Zn2LaPtGa (I4mm)

Zn2LaPtGa was derived from Mg2LaPtGa (I4mm) by replacing Mg by Zn.

Structure relaxed by PBEsol in our DFT code. Relaxed separately: the machine-learned potential PET-MAD-S 1.6.

Computing times, on virtual CPUs of a shared AMD EPYC server
Method | k-points | One run
PBEsol (our DFT code) | 9×9×9 | 27 s on 1 CPU
r2SCAN (our DFT code) | 9×9×9 | 32 s on 1 CPU
mBEEF (VASP) | 9×9×9 | not given
HSE06 (our DFT code) | 7×7×7 | 45 s on 4 CPUs
PET-MAD-S 1.6 | n/a | under 1 s on 1 CPU
One run is the wall time to compute the 5-atom cell from scratch, at fixed geometry with those k-points, plus any analysis of its bands, orbitals and charges, which differs between methods.

PBEsol: This metal's shear constants change too much with the k-mesh or smearing to give. The plasma energy is the unscreened one, from the bands' slopes on the Fermi surface, which was sampled on a fine grid of its own, and not on the k-mesh. It is not the plasmon's energy, which is shifted by transitions between bands. Among metals that have been measured, Drude fits to optical data mostly come within 10% of such values for simple and noble metals. They are up to about 40% lower for transition metals and their compounds, and lower still for strongly correlated ones. The mean over directions is a root mean square. Spin-orbit coupling can matter with Pt: in tests on metals with 5d elements, it lowered the plasma energy by 5% typically and 17% at most. The product ρλ of resistivity and mean free path follows from the Fermi surface alone, which was sampled on a fine grid of its own, and not on the k-mesh. It assumes one mean free path λ for all electrons, and gives neither ρ nor λ by itself. The smaller it is, the less resistivity a thin film's or wire's surfaces add. As a guide to real films it is rough: among metals that have been measured, fits to resistivity against thickness match it for some, and are larger for most, at times tenfold. The mean over directions is a harmonic one. Spin-orbit coupling can matter with Pt: in tests on W and Pt, it raised ρλ by 10 to 25%.

Property | PBEsol | PET-MAD-S 1.6
Formation energy (eV/atom) | −0.639 | −0.745
Volume per atom (Å³) | 19.08 | 19.43
Drude plasma energy (mean over directions), in eV | 5.19 | n/a
Resistivity times mean free path, ρλ (mean over directions), in 10⁻¹⁶ Ω m² | 10.8 | n/a

It has no band gap in PBEsol. It has none in HSE06 either.

At 0 K, PBEsol in the program VASP finds no imaginary vibration at the zone centre.

The crystal is tetragonal (I4mm). Its primitive cell in POSCAR format:
Zn2LaPtGa
1.0
-4.2277 0 0
0 4.2277 0
2.1138 -2.1138 -5.3381
Zn Ga La Pt
2 1 1 1
Direct
0.7546 0.2546 0.5092
0.2546 0.7546 0.5092
0.6223 0.6223 0.2445
0.0033 0.0033 0.0066
0.3918 0.3918 0.7835